Computed properties of SrGeOSe2 (P212121)

The starting structure is a calculated one from the Open Quantum Materials Database.

The geometry is from HSE06 (420 eV cutoff) under symmetry constraints. Values from r2SCAN, the machine-learned potential SevenNet-l3i5+D3(BJ) and r2SCAN+rVV10 follow a separate relaxation.

Computing times, on virtual CPUs of a shared AMD EPYC server
Method | k-points | One run
HSE06 | 5×3×2 | 2 min on 6 CPUs
r2SCAN | 5×3×2 | 2.6 min on 4 CPUs
r2SCAN+rVV10 | 5×3×2 | 56 s on 2 CPUs
HISS | 4×2×2 | 2.5 min on 4 CPUs
SevenNet-l3i5+D3(BJ) | n/a | under 1 s on 1 CPU
One run is the wall time to compute the 20-atom cell from scratch, at fixed geometry with those k-points, plus any analysis of its bands, orbitals and charges, which differs between methods. Semilocal runs correct the energies, forces and stresses of HISS for a coarse k-mesh, and a single run's time leaves them out.

{"space_group": "P212121 (No. 19)", "abc_angstrom": [4.77, 8.378, 12.731], "angles": [90, 90, 90], "sites": [["O", "4a", 0.0264, 0.8199, 0.0356], ["Ge", "4a", 0.2663, 0.6602, 0.0656], ["Se", "4a", 0.0977, 0.2562, 0.7305], ["Se", "4a", 0.0899, 0.4117, 0.0276], ["Sr", "4a", 0.0969, 0.0674, 0.1436]]}

Ge has 2 O at 1.80 and 2 Se at 2.30 to 2.31 Å.

Property | HSE06 | r2SCAN | SevenNet-l3i5+D3(BJ) | r2SCAN+rVV10
Band gap (eV) | 3.50 | 2.91 | n/a | 2.84
Formation energy (eV/atom) | −1.568 | −1.645 | −1.455 | −1.659
Volume per atom (Å³) | 25.44 | 24.92 | 23.83 | 24.06
Bulk modulus (GPa) | n/a | n/a | 22 | n/a
Harmonic-mean electron mass (m_e) | n/a | 0.361 | n/a | 0.354
Harmonic-mean hole mass (m_e) | n/a | 0.79 | n/a | 0.73
Shear modulus (GPa) | n/a | n/a | 12 | n/a

In HSE06 the gap is direct.

The measured band gap is 3.16 eV (quoted by Dudarev, 2023; one of 2 reports), while HSE06 gives 3.50 eV.

At 0 K, PBEsol in a DFT program finds no imaginary vibration at the zone centre.